Relaxed structures: ScAlN2

The crystal structure of ScAlN2 was changed from P3m1 to Pna21 or I41/amd. The composition was held, and the atoms and the lattice relaxed within each structure's symmetry.

ScAlN2 (P3m1), relaxed in PBE (GPAW):
{"group": "P3m1", "cell": {"a": 3.344, "c": 5.186}, "sites": [["Al", "1b", "1/3", "2/3", 0.9992], ["N", "1a", 0, 0, 0.0953], ["N", "1b", "1/3", "2/3", 0.6335], ["Sc", "1a", 0, 0, 0.512]]}
